Mg2AuAs (Fm-3m)

This crystal was derived from Ca2AuAs (Fm-3m) by replacing Ca by Mg.

Method
We optimised the atoms and lattice with plane-wave r2SCAN in VASP, keeping the symmetry. For comparison we relaxed it with PBEsol (Quantum ESPRESSO), the machine-learned potential MACE-MPA-0 and optB88-vdW (VASP).

Computing times, on virtual CPUs of a shared Intel Xeon server
Method | k-points | One run
r2SCAN (VASP) | 8×8×8 | not given
PBEsol (Quantum ESPRESSO) | 8×8×8 | 56 s on 1 CPU
optB88-vdW (VASP) | 8×8×8 | not given
r2SCAN+D3(BJ) (GPAW) | 8×8×8 | not given
mTASK (VASP) | 8×8×8 | not given
HSE06 (VASP) | 3×3×3 | not given
MACE-MPA-0 | n/a | 1.1 s on 1 CPU
One run is the wall time to compute the 4-atom cell from scratch, at fixed geometry with those k-points, plus any analysis of its bands, orbitals and charges, which differs between methods. Semilocal runs correct the energies, forces and stresses of HSE06 (VASP) for a coarse k-mesh, and a single run's time leaves them out.

Structure
{"space_group": "Fm-3m (No. 225)", "abc_angstrom": [6.662, 6.662, 6.662], "angles": [90, 90, 90], "sites": [["Mg", "8c", 0.25, 0.25, 0.25], ["As", "4b", 0, 0, 0.5], ["Au", "4a", 0, 0, 0]]}

Stability
At 0 K, r2SCAN finds no imaginary vibration at the zone centre, though MACE-MPA-0 finds it unstable, with imaginary vibration in a supercell of 32 atoms (down to 29i cm⁻¹).

Properties
Formation energy (eV/atom): r2SCAN gives −0.457, PBEsol gives −0.437, MACE-MPA-0 gives −0.397, optB88-vdW gives −0.487
Volume per atom (Å³): r2SCAN gives 18.48, PBEsol gives 18.31, MACE-MPA-0 gives 19.01, optB88-vdW gives 18.88
Bulk modulus (GPa): PBEsol gives 76, MACE-MPA-0 gives 68, optB88-vdW gives 71
Shear modulus (GPa): PBEsol gives 34, MACE-MPA-0 gives 9, optB88-vdW gives 28
Debye temperature from elasticity (K): PBEsol gives 274, MACE-MPA-0 gives 144, optB88-vdW gives 252
Highest TO phonon at Γ (cm⁻¹): r2SCAN gives 220, PBEsol gives 225, MACE-MPA-0 gives 203, optB88-vdW gives 211

It has no band gap in r2SCAN.